Relaxed structures: GaSbO4

In GaSbO4, a fraction x of the Ga atoms was replaced by Al. Every composition used one cell of 24 atoms with 4 of these sites, and the atoms and the lattice relaxed.

AlGa3Sb4O16 (C2), relaxed in PBEsol (VASP):
{"group": "C2", "cell": {"a": 9.106, "b": 11.172, "c": 6.735, "beta": 132.31}, "sites": [["Al", "2a", 0, 0.9944, 0], ["Ga", "2a", 0, 0.4963, 0], ["Ga", "4c", 0.2487, 0.2467, 0], ["O", "4c", 0.0278, 0.3591, 0.8231], ["O", "4c", 0.0307, 0.861, 0.8338], ["O", "4c", 0.0463, 0.6093, 0.8263], ["O", "4c", 0.0478, 0.1049, 0.8311], ["O", "4c", 0.2017, 0.7183, 0.672], ["O", "4c", 0.2031, 0.2173, 0.6744], ["O", "4c", 0.2204, 0.9669, 0.675], ["O", "4c", 0.2276, 0.4698, 0.682], ["Sb", "2b", 0, 0.0829, 0.5], ["Sb", "2b", 0, 0.5821, 0.5], ["Sb", "4c", 0.2475, 0.8338, 0.4961]]}

AlGaSb2O8 (P2), relaxed in r2SCAN (VASP):
{"group": "P2", "cell": {"a": 4.522, "b": 5.556, "c": 4.937, "beta": 90.47}, "sites": [["Al", "1c", 0.5, 0.4875, 0], ["Ga", "1a", 0, 0.9925, 0], ["O", "2e", 0.2302, 0.9376, 0.33], ["O", "2e", 0.2369, 0.7089, 0.8304], ["O", "2e", 0.2717, 0.4397, 0.3186], ["O", "2e", 0.2729, 0.2212, 0.83], ["Sb", "1b", 0, 0.6647, 0.5], ["Sb", "1d", 0.5, 0.1703, 0.5]]}

AlGaSb2O8 (P2), relaxed in PBEsol (VASP):
{"group": "P2", "cell": {"a": 4.537, "b": 5.57, "c": 4.951, "beta": 90.46}, "sites": [["Al", "1c", 0.5, 0.4883, 0], ["Ga", "1a", 0, 0.9936, 0], ["O", "2e", 0.2304, 0.936, 0.3276], ["O", "2e", 0.2379, 0.7108, 0.8306], ["O", "2e", 0.2713, 0.2228, 0.8303], ["O", "2e", 0.2717, 0.4382, 0.3168], ["Sb", "1b", 0, 0.6634, 0.5], ["Sb", "1d", 0.5, 0.1688, 0.5]]}

Al3GaSb4O16 (C2), relaxed in r2SCAN (VASP):
{"group": "C2", "cell": {"a": 9.008, "b": 11.069, "c": 6.649, "beta": 132.41}, "sites": [["Al", "2a", 0, 0.4943, 0], ["Al", "4c", 0.249, 0.7438, 0], ["Ga", "2a", 0, 0.9958, 0], ["O", "4c", 0.0225, 0.2193, 0.318], ["O", "4c", 0.0236, 0.7208, 0.3204], ["O", "4c", 0.0483, 0.4709, 0.3212], ["O", "4c", 0.0487, 0.9681, 0.3288], ["O", "4c", 0.1982, 0.3572, 0.1629], ["O", "4c", 0.2057, 0.8547, 0.1732], ["O", "4c", 0.217, 0.6068, 0.1659], ["O", "4c", 0.2205, 0.1113, 0.1706], ["Sb", "2b", 0, 0.0845, 0.5], ["Sb", "2b", 0, 0.5839, 0.5], ["Sb", "4c", 0.2485, 0.3328, 0.4961]]}

Al3GaSb4O16 (C2), relaxed in PBEsol (VASP):
{"group": "C2", "cell": {"a": 9.042, "b": 11.098, "c": 6.671, "beta": 132.42}, "sites": [["Al", "2a", 0, 0.9945, 0], ["Al", "4c", 0.2491, 0.2442, 0.0001], ["Ga", "2a", 0, 0.4965, 0], ["O", "4c", 0.0218, 0.7187, 0.3163], ["O", "4c", 0.0227, 0.2199, 0.3186], ["O", "4c", 0.0472, 0.4672, 0.3263], ["O", "4c", 0.0476, 0.9702, 0.3196], ["O", "4c", 0.1985, 0.8581, 0.1627], ["O", "4c", 0.206, 0.3557, 0.173], ["O", "4c", 0.2164, 0.1076, 0.1655], ["O", "4c", 0.2196, 0.6121, 0.1704], ["Sb", "2b", 0, 0.0832, 0.5], ["Sb", "2b", 0, 0.5839, 0.5], ["Sb", "4c", 0.2487, 0.8321, 0.4964]]}

AlSbO4 (Pnc2), relaxed in r2SCAN (VASP):
{"group": "Pnc2", "cell": {"a": 4.881, "b": 4.487, "c": 5.513}, "sites": [["Al", "2a", 0, 0, 0.0122], ["O", "4c", 0.1663, 0.2344, 0.2853], ["O", "4c", 0.32, 0.7255, 0.5595], ["Sb", "2b", 0.5, 0, 0.3334]]}

AlSbO4 (Pnc2), relaxed in PBEsol (VASP):
{"group": "Pnc2", "cell": {"a": 4.899, "b": 4.505, "c": 5.528}, "sites": [["Al", "2a", 0, 0, 0.0115], ["O", "4c", 0.1661, 0.2352, 0.2835], ["O", "4c", 0.3183, 0.7257, 0.5609], ["Sb", "2b", 0.5, 0, 0.3347]]}
